Crystal record: C18H10Te2 (P21/c)

C18H10Te2 was derived from C18H10S2 (P21/c) by replacing S by Te.

Method
r2SCAN+D3(BJ): meta-GGA DFT (our DFT code), gave the structure
G0W0@r2SCAN: many-body GW (VASP), at the r2SCAN+D3(BJ) geometry

Computing times, on virtual CPUs of a shared AMD EPYC server
Method | k-points | One run
r2SCAN+D3(BJ) (our DFT code) | 3×4×2 | 82 s on 2 CPUs
r2SCAN+D4 (our DFT code) | 3×4×2 | 61 s on 2 CPUs
DD-PBE0 (VASP) | 2×2×1 | not given
HSE06+D3(BJ) (our DFT code) | 2×3×2 | 80 s on 4 CPUs
G0W0@r2SCAN (VASP) | 2×2×1 | not given
One run is the wall time to compute the 60-atom cell from scratch, at fixed geometry with those k-points, plus any analysis of its bands, orbitals and charges, which differs between methods. One run of DD-PBE0 (VASP) leaves out the run for its permittivity. Semilocal runs correct the energies, forces and stresses of HSE06+D3(BJ) (our DFT code) for a coarse k-mesh, and a single run's time leaves them out.

The cell's proportions changed by 22% as it relaxed. The G0W0@r2SCAN gap is rough, as its basis and k-mesh aren't fully converged. Spin-orbit coupling is left out of the properties listed below, though the crystal holds Te. The formation energy's elemental references include diamond-cubic C.

Structure
Monoclinic, P21/c (No. 14), with a = 8.539 Å, b = 6.495 Å, c = 14.223 Å, β = 119.3°
H 4e (0.439, 0.196, 0.3804), 4e (0.001, 0.271, 0.1407), 4e (0.027, 0.995, 0.2648), 4e (0.751, 0.211, 0.1930), 4e (0.572, 0.196, 0.2852)
C 4e (0.466, 0.328, 0.4324), 4e (0.383, 0.348, 0.4946), 4e (0.415, 0.980, 0.0634), 4e (0.319, 0.976, 0.1244), 4e (0.201, 0.141, 0.1075), 4e (0.096, 0.147, 0.1574), 4e (0.112, 0.991, 0.2279), 4e (0.234, 0.831, 0.2501), 4e (0.665, 0.323, 0.3018)
Te 4e (0.209, 0.364, 0.0049)

Properties
Property | r2SCAN+D3(BJ) | G0W0@r2SCAN
Band gap (eV) | 2.14 | 3.58
Formation energy (eV/atom) | 0.059 | n/a
Volume per atom (Å³) | 11.46 | n/a

In r2SCAN+D3(BJ) the gap is indirect; the valence edge is mainly Te p and C p; the conduction edge is mainly C p. The machine-learned potential PET-OMAD-S+D3(BJ) has no result, as it relaxes the crystal to another structure.

Stability
At 0 K, r2SCAN+D3(BJ) finds no imaginary vibration at the zone centre, though r2SCAN+D4 in our DFT code finds a vibration that is very soft or unstable. In r2SCAN+D3(BJ) it is unstable against its elements.